Computed properties of MgPb4S3Se2 (Cm)

The starting structure is that of PbS (Fm-3m), with 2/5 of the S replaced by Se and 1/5 of the Pb replaced by Mg in one ordered arrangement.

The geometry is from r2SCAN (VASP, 450 eV cutoff) under symmetry constraints. Single-point runs followed with the hybrid HSE06@PBE (GPAW). Values from PBE (VASP) follow a separate relaxation.

Computing times, on virtual CPUs of a shared server
Method | k-points | One run
r2SCAN (VASP) | 6×6×6 | not given
r2SCAN (GPAW) | 6×6×6 | 17 min on 8 CPUs
PBE (VASP) | 6×6×6 | not given
mBJ (VASP) | 6×6×6 | not given
HSE06@PBE (GPAW) | 4×4×4 | 24 min on 8 CPUs
One run is the wall time to compute the 10-atom cell from scratch, at fixed geometry with those k-points, plus any analysis of its bands, orbitals and charges, which differs between methods.

Spin-orbit coupling is left out of the properties listed below, though the crystal holds Pb. The formation energy's elemental references include the S8 molecule.

{"space_group": "Cm (No. 8)", "abc_angstrom": [13.898, 4.167, 10.396], "angles": [90, 119.73, 90], "sites": [["Mg", "2a", 0.4042, 0, 0.5952], ["S", "2a", 0.2168, 0, 0.3405], ["S", "2a", 0.9815, 0, 0.5035], ["S", "2a", 0.5807, 0, 0.8598], ["Se", "2a", 0.8158, 0, 0.6961], ["Se", "2a", 0.3983, 0, 0.0995], ["Pb", "2a", 0.0046, 0, 0.9887], ["Pb", "2a", 0.6032, 0, 0.4063], ["Pb", "2a", 0.1941, 0, 0.7921], ["Pb", "2a", 0.8009, 0, 0.2183]]}

At 0 K, the machine-learned potential PET-OMAD-S finds no imaginary vibration in a supercell of 80 atoms.

Property | Method and value
Band gap (eV) | r2SCAN gives 0.94, HSE06@PBE gives 1.07, PBE gives 0.71
Formation energy (eV/atom) | r2SCAN gives −0.826, PBE gives −0.680
Volume per atom (Å³) | r2SCAN gives 26.14, PBE gives 26.62
Harmonic-mean electron mass (m_e) | r2SCAN gives 0.237, PBE gives 0.226

In r2SCAN the gap is indirect; the valence edge is mainly S p, Pb s and Se p; the conduction edge is mainly Pb p.